Relaxed structures: RbLiH2Cl4

In RbLiH2Cl4, a fraction x of the Cl atoms was replaced by Br. Every composition used one cell of 8 atoms with 4 of these sites, and the atoms and the lattice relaxed.

RbLiH2Cl4 (I222), relaxed in AM05 (VASP):
{"group": "I222", "cell": {"a": 5.7, "b": 7.91, "c": 8.633}, "sites": [["Cl", "8k", 0.2137, 0.3763, 0.826], ["H", "4j", 0, 0.5, 0.1674], ["Li", "2c", 0, 0, 0.5], ["Rb", "2a", 0, 0, 0]]}

RbLiH2Cl4 (I222), relaxed in r2SCAN (GPAW):
{"group": "I222", "cell": {"a": 5.676, "b": 7.589, "c": 8.438}, "sites": [["Cl", "8k", 0.2125, 0.3697, 0.8245], ["H", "4j", 0, 0.5, 0.1686], ["Li", "2c", 0, 0, 0.5], ["Rb", "2a", 0, 0, 0]]}

RbLiH2Cl4 (I222), relaxed in revM06 (VASP):
{"group": "I222", "cell": {"a": 5.708, "b": 7.546, "c": 8.396}, "sites": [["Cl", "8k", 0.2116, 0.3691, 0.8238], ["H", "4j", 0, 0.5, 0.1695], ["Li", "2c", 0, 0, 0.5], ["Rb", "2a", 0, 0, 0]]}

RbLiH2Cl4 (I222), relaxed in HSE06 (VASP):
{"group": "I222", "cell": {"a": 5.669, "b": 7.841, "c": 8.629}, "sites": [["Cl", "8k", 0.2137, 0.3759, 0.8268], ["H", "4j", 0, 0.5, 0.1671], ["Li", "2c", 0, 0, 0.5], ["Rb", "2a", 0, 0, 0]]}

RbLiH2Cl4 (I222), relaxed in PBEsol+D3 (SIESTA):
{"group": "I222", "cell": {"a": 5.624, "b": 7.426, "c": 8.325}, "sites": [["Cl", "8k", 0.2141, 0.364, 0.8225], ["H", "4j", 0, 0.5, 0.1692], ["Li", "2c", 0, 0, 0.5], ["Rb", "2a", 0, 0, 0]]}

RbLiH2BrCl3 (P1), relaxed in HSE06 (VASP):
8
Lattice="-2.9123 4.0501 4.3698 2.8677 -4.0494 4.341 2.9229 4.0581 -4.3706" pbc="T T T"
Br 1.286 2.974 -1.623
Rb 0.097 0.092 -0.025
Li 2.926 3.882 0.041
H 0.126 4.082 1.447
Cl 1.24 4.947 1.508
H 2.658 0.227 2.904
Cl 1.591 1.096 2.913
Cl 1.611 -1.066 5.84

RbLiH2Br2Cl2 (C2), relaxed in AM05 (VASP):
{"group": "C2", "cell": {"a": 10.554, "b": 8.284, "c": 5.903, "beta": 123.24}, "sites": [["Br", "4c", 0.1814, 0.3679, 0.3937], ["Cl", "4c", 0.1701, 0.6206, 0.949], ["H", "4c", 0.1673, 0.5102, 0.1376], ["Li", "2b", 0, 0.4929, 0.5], ["Rb", "2a", 0, 0.0097, 0]]}

RbLiH2Br2Cl2 (C2), relaxed in r2SCAN (GPAW):
{"group": "C2", "cell": {"a": 10.303, "b": 7.933, "c": 5.907, "beta": 123.14}, "sites": [["Br", "4c", 0.1828, 0.3597, 0.3942], ["Cl", "4c", 0.1701, 0.6287, 0.9504], ["H", "4c", 0.1667, 0.5151, 0.1333], ["Li", "2b", 0, 0.4923, 0.5], ["Rb", "2a", 0, 0.0009, 0]]}

RbLiH2Br2Cl2 (C2), relaxed in revM06 (VASP):
{"group": "C2", "cell": {"a": 10.183, "b": 7.97, "c": 5.986, "beta": 123.67}, "sites": [["Br", "4c", 0.1857, 0.3501, 0.4023], ["Cl", "4c", 0.1671, 0.6338, 0.9424], ["H", "4c", 0.1636, 0.5295, 0.1153], ["Li", "2b", 0, 0.4701, 0.5], ["Rb", "2a", 0, 0.0032, 0]]}

RbLiH2Br2Cl2 (C2), relaxed in PBEsol+D3 (SIESTA):
{"group": "C2", "cell": {"a": 10.012, "b": 7.651, "c": 5.822, "beta": 122.51}, "sites": [["Br", "4c", 0.1848, 0.3555, 0.3972], ["Cl", "4c", 0.1728, 0.6343, 0.9563], ["H", "4c", 0.1688, 0.5034, 0.1522], ["Li", "2b", 0, 0.5176, 0.5], ["Rb", "2a", 0, 0.996, 0]]}

RbLiH2Br4 (I222), relaxed in AM05 (VASP):
{"group": "I222", "cell": {"a": 6.097, "b": 8.368, "c": 9.032}, "sites": [["Br", "8k", 0.2169, 0.3701, 0.8237], ["H", "4j", 0, 0.5, 0.1682], ["Li", "2c", 0, 0, 0.5], ["Rb", "2a", 0, 0, 0]]}

RbLiH2Br4 (I222), relaxed in r2SCAN (GPAW):
{"group": "I222", "cell": {"a": 6.11, "b": 8.078, "c": 8.862}, "sites": [["Br", "8k", 0.2154, 0.3649, 0.8226], ["H", "4j", 0, 0.5, 0.1687], ["Li", "2c", 0, 0, 0.5], ["Rb", "2a", 0, 0, 0]]}

RbLiH2Br4 (I222), relaxed in revM06 (VASP):
{"group": "I222", "cell": {"a": 6.139, "b": 7.974, "c": 8.727}, "sites": [["Br", "8k", 0.2136, 0.3631, 0.8215], ["H", "4j", 0, 0.5, 0.17], ["Li", "2c", 0, 0, 0.5], ["Rb", "2a", 0, 0, 0]]}

RbLiH2Br4 (I222), relaxed in HSE06 (VASP):
{"group": "I222", "cell": {"a": 6.079, "b": 8.308, "c": 9.029}, "sites": [["Br", "8k", 0.2167, 0.3702, 0.8245], ["H", "4j", 0, 0.5, 0.168], ["Li", "2c", 0, 0, 0.5], ["Rb", "2a", 0, 0, 0]]}

RbLiH2Br4 (I222), relaxed in PBEsol+D3 (SIESTA):
{"group": "I222", "cell": {"a": 6.04, "b": 7.791, "c": 8.647}, "sites": [["Br", "8k", 0.2167, 0.3579, 0.8198], ["H", "4j", 0, 0.5, 0.1698], ["Li", "2c", 0, 0, 0.5], ["Rb", "2a", 0, 0, 0]]}
